Relaxed structures: Hf3CN2

Films of Hf3CN2 with (10-10) faces were cut to different thicknesses. Each has the bulk's composition, and bare surfaces. Indices refer to the conventional cell of the ordered crystal (P6322). On the hexagonal axes of the simpler crystal in which C and N aren't told apart, (10-10) is of the type {11-20}. The in-plane lattice was held at the bulk's, and all atoms relaxed.

The (10-10) surface of Hf3CN2 (P6322), 4.7 Å film, relaxed in PBEsol (VASP):
12
Lattice="5.4548 0 0 0 5.4227 0 0 0 16.1493" pbc="T T F"
C 2.727 2.711 6.537
N 2.727 0 6.634
Hf 4.289 1.328 6.583
Hf 1.166 4.095 6.583
N 0 0 8.082
Hf 1.769 1.356 8.075
N 0 2.711 8.067
Hf 3.686 4.067 8.075
N 2.727 2.711 9.515
C 2.727 0 9.613
Hf 4.289 1.383 9.566
Hf 1.166 4.039 9.566

The (10-10) surface of Hf3CN2 (P6322), 9.4 Å film, relaxed in PBEsol (VASP):
24
Lattice="5.4548 0 0 0 5.4227 0 0 0 20.8733" pbc="T T F"
Hf 4.3 1.325 6.562
C 2.727 2.711 6.601
Hf 1.154 4.097 6.562
N 2.727 0 6.69
N 0 0 7.983
N 0 2.711 7.978
Hf 1.789 1.369 8.083
Hf 3.666 4.054 8.083
Hf 4.52 1.357 9.632
Hf 0.935 4.066 9.632
C 2.727 0 9.695
N 2.727 2.711 9.686
N 0 0 11.187
Hf 1.793 1.355 11.242
C 0 2.711 11.179
Hf 3.662 4.068 11.242
Hf 4.516 1.342 12.791
Hf 0.939 4.08 12.791
N 2.727 0 12.895
N 2.727 2.711 12.891
N 0 2.711 14.183
C 0 0 14.272
Hf 1.573 1.386 14.311
Hf 3.882 4.036 14.311

The (10-10) surface of Hf3CN2 (P6322), 14.2 Å film, relaxed in PBEsol (VASP):
36
Lattice="5.4548 0 0 0 5.4227 0 0 0 25.5973" pbc="T T F"
Hf 4.302 1.324 6.567
C 2.727 2.711 6.592
Hf 1.152 4.099 6.567
N 2.727 0 6.684
N 0 0 7.986
N 0 2.711 7.986
Hf 1.789 1.371 8.076
Hf 3.666 4.052 8.076
Hf 4.524 1.353 9.635
Hf 0.931 4.069 9.635
C 2.727 0 9.683
N 2.727 2.711 9.679
N 0 0 11.222
Hf 1.815 1.354 11.226
C 0 2.711 11.218
Hf 3.639 4.068 11.226
N 2.727 0 12.802
Hf 4.549 1.356 12.799
N 2.727 2.711 12.795
Hf 0.906 4.067 12.799
C 0 0 14.379
Hf 1.815 1.357 14.371
N 0 2.711 14.375
Hf 3.639 4.066 14.371
N 2.727 0 15.918
C 2.727 2.711 15.915
Hf 4.524 1.358 15.963
Hf 0.931 4.065 15.963
Hf 1.789 1.34 17.522
Hf 3.666 4.082 17.522
N 0 0 17.612
N 0 2.711 17.611
N 2.727 2.711 18.914
C 2.727 0 19.005
Hf 4.302 1.387 19.031
Hf 1.152 4.035 19.031
